Relaxed structures: TaNb2C3

Biaxial strain was applied to TaNb2C3 in the (0001) plane. Positive strain is tensile. The atoms and the rest of the lattice relaxed, so that the only stress is the imposed one.

TaNb2C3 (P-6m2), -1.2% biaxial strain in the (0001) plane, relaxed in PBEsol (ABINIT):
{"group": "P-6m2", "cell": {"a": 3.641, "c": 13.221}, "sites": [["C", "1b", 0, 0, 0.5], ["C", "1c", "1/3", "2/3", 0], ["C", "2g", 0, 0, 0.1673], ["C", "2h", "1/3", "2/3", 0.3333], ["Nb", "1a", 0, 0, 0], ["Nb", "1d", "1/3", "2/3", 0.5], ["Nb", "2h", "1/3", "2/3", 0.1666], ["Ta", "2g", 0, 0, 0.3337]]}

TaNb2C3 (P-6m2), +1.2% biaxial strain in the (0001) plane, relaxed in PBEsol (ABINIT):
{"group": "P-6m2", "cell": {"a": 3.73, "c": 13.128}, "sites": [["C", "1b", 0, 0, 0.5], ["C", "1c", "1/3", "2/3", 0], ["C", "2g", 0, 0, 0.1672], ["C", "2h", "1/3", "2/3", 0.3334], ["Nb", "1a", 0, 0, 0], ["Nb", "1d", "1/3", "2/3", 0.5], ["Nb", "2h", "1/3", "2/3", 0.1666], ["Ta", "2g", 0, 0, 0.3335]]}

TaNb2C3 (P-6m2), +2.4% biaxial strain in the (0001) plane, relaxed in PBEsol (ABINIT):
{"group": "P-6m2", "cell": {"a": 3.774, "c": 13.085}, "sites": [["C", "1b", 0, 0, 0.5], ["C", "1c", "1/3", "2/3", 0], ["C", "2g", 0, 0, 0.1672], ["C", "2h", "1/3", "2/3", 0.3334], ["Nb", "1a", 0, 0, 0], ["Nb", "1d", "1/3", "2/3", 0.5], ["Nb", "2h", "1/3", "2/3", 0.1666], ["Ta", "2g", 0, 0, 0.3335]]}

TaNb2C3 (P-6m2), +2.4% biaxial strain in the (0001) plane, other dimensions held, relaxed in PBEsol (ABINIT):
{"group": "P-6m2", "cell": {"a": 3.774, "c": 13.173}, "sites": [["C", "1b", 0, 0, 0.5], ["C", "1c", "1/3", "2/3", 0], ["C", "2g", 0, 0, 0.1673], ["C", "2h", "1/3", "2/3", 0.3334], ["Nb", "1a", 0, 0, 0], ["Nb", "1d", "1/3", "2/3", 0.5], ["Nb", "2h", "1/3", "2/3", 0.1666], ["Ta", "2g", 0, 0, 0.3335]]}
